Computed properties of Mg4Te2I3Br (Cm)

Mg4Te2I3Br was built from Mg2SeI2 (P-3m1) by replacing 25% of the I by Br in an ordered pattern, then replacing Se by Te.

How was it computed?
r2SCAN+D3(BJ): meta-GGA DFT (our DFT code), gave the structure
G0W0@r2SCAN: many-body GW (VASP), at the r2SCAN+D3(BJ) geometry

Computing times, on virtual CPUs of a shared AMD EPYC server
Method | k-points | One run
r2SCAN+D3(BJ) (our DFT code) | 7×4×7 | 3.3 min on 1 CPU
r2SCAN+D3(BJ) (VASP) | 7×4×7 | not given
r2SCAN+D3(BJ)-ATM (our DFT code) | 7×4×7 | 1.7 min on 1 CPU
HISS (our DFT code) | 4×3×4 | 1.8 min on 2 CPUs
HSE06+D3(BJ) (our DFT code) | 4×3×4 | 89 s on 2 CPUs
G0W0@r2SCAN (VASP) | 4×2×4 | not given
evGW0@r2SCAN (VASP) | 4×2×4 | not given
One run is the wall time to compute the 10-atom cell from scratch, at fixed geometry with those k-points, plus any analysis of its bands, orbitals and charges, which differs between methods. Semilocal runs correct the energies, forces and stresses of HISS (our DFT code) and HSE06+D3(BJ) (our DFT code) for a coarse k-mesh, and a single run's time leaves them out.

The G0W0@r2SCAN gap is rough, as its basis and k-mesh aren't fully converged. Spin-orbit coupling is left out of the properties listed below, though the crystal holds I and Te. The formation energy's elemental references include the Br2 molecule and the I2 molecule.

Where are the atoms?
{"space_group": "Cm (No. 8)", "abc_angstrom": [21.634, 4.128, 7.138], "angles": [90, 109.25, 90], "sites": [["Mg", "2a", 0.0827, 0, 0.4179], ["Mg", "2a", 0.5838, 0, 0.915], ["Mg", "2a", 0.9133, 0, 0.5864], ["Mg", "2a", 0.4144, 0, 0.0745], ["Te", "2a", 0.9995, 0, 0.9991], ["Te", "2a", 0.498, 0, 0.4981], ["Br", "2a", 0.3449, 0, 0.6793], ["I", "2a", 0.8335, 0, 0.1668], ["I", "2a", 0.6648, 0, 0.3325], ["I", "2a", 0.1653, 0, 0.8305]]}

What does the calculation predict?
Band gap (eV): r2SCAN+D3(BJ) gives 2.08, G0W0@r2SCAN gives 2.91
Formation energy (eV/atom): r2SCAN+D3(BJ) gives −1.337
Volume per atom (Å³): r2SCAN+D3(BJ) gives 30.09
Bulk modulus (GPa): r2SCAN+D3(BJ) gives 23

In r2SCAN+D3(BJ) the gap is direct; the valence edge is mainly Te p. The self-consistent evGW0@r2SCAN in the program VASP gives a band gap of 2.94 eV.

What is known of its stability?
At 0 K, rVV10 in our DFT code finds no imaginary vibration at the zone centre.